Crystal record: RbKCaSnO4 (P2/m)

This crystal was derived from K2CaSnO4 (P2/m) by replacing 50% of the K by Rb in an ordered pattern.

How was it computed?
Our DFT code relaxed the cell in r2SCAN, with our DFT code's soft PAW datasets, plane waves to 500 eV, Gaussian smearing of 0.02 eV. That geometry also served for the hybrid HSE06 (our DFT code). A copy was also relaxed with PBEsol (our DFT code).

Computing times, on virtual CPUs of a shared AMD EPYC server
Method | k-points | One run
r2SCAN (our DFT code) | 5×8×4 | 43 s on 1 CPU
PBEsol (our DFT code) | 5×8×4 | 38 s on 1 CPU
r2SCAN+D3(BJ) (our DFT code) | 5×8×4 | 24 s on 1 CPU
mBEEF (VASP) | 5×8×4 | not given
Hartree-Fock (VASP) | 3×4×2 | not given
HSE06 (our DFT code) | 3×4×2 | 32 s on 1 CPU
One run is the wall time to compute the 8-atom cell from scratch, at fixed geometry with those k-points, plus any analysis of its bands, orbitals and charges, which differs between methods.

What does the calculation predict?
Property | r2SCAN | HSE06 | PBEsol
Band gap (eV) | 2.80 | 3.78 | 2.14
Formation energy (eV/atom) | −2.121 | n/a | −1.993
Volume per atom (Å³) | 15.34 | n/a | 15.19
Mean static permittivity | 10.6 | n/a | 11.7
Bulk modulus (GPa) | n/a | n/a | 85
Harmonic-mean electron mass (m_e) | 0.346 | n/a | 0.323

In r2SCAN the gap is direct; the valence edge is mainly O p. Hartree-Fock typically makes a semiconductor's gap 5.9 eV too wide. Hartree-Fock in the program VASP disagrees on the band gap, giving 11.93 eV.

What is known of its stability?
At 0 K, r2SCAN finds no imaginary vibration at the zone centre. Its r2SCAN energy of mixing from K2CaSnO4 and Rb2CaSnO4 in the P2/m structure is −13 meV/atom.

Where are the atoms?
The crystal is monoclinic (P2/m). Its primitive cell in extended XYZ format, in Å:
8
Lattice="5.8722 0 0.0557 0 3.345 0 -1.9142 0 6.229" pbc="T T T"
O 0.241 0 4.252
O 3.717 0 2.032
O 1.147 1.673 2.007
O 2.811 1.673 4.278
Rb 0 0 0
K 2.936 1.673 0.028
Ca -0.957 1.673 3.114
Sn 1.979 0 3.142

K has 6 O at 2.67 to 2.72 Å; Rb has 6 O at 2.85 to 2.92 Å; Ca has 6 O at 2.35 to 2.38 Å.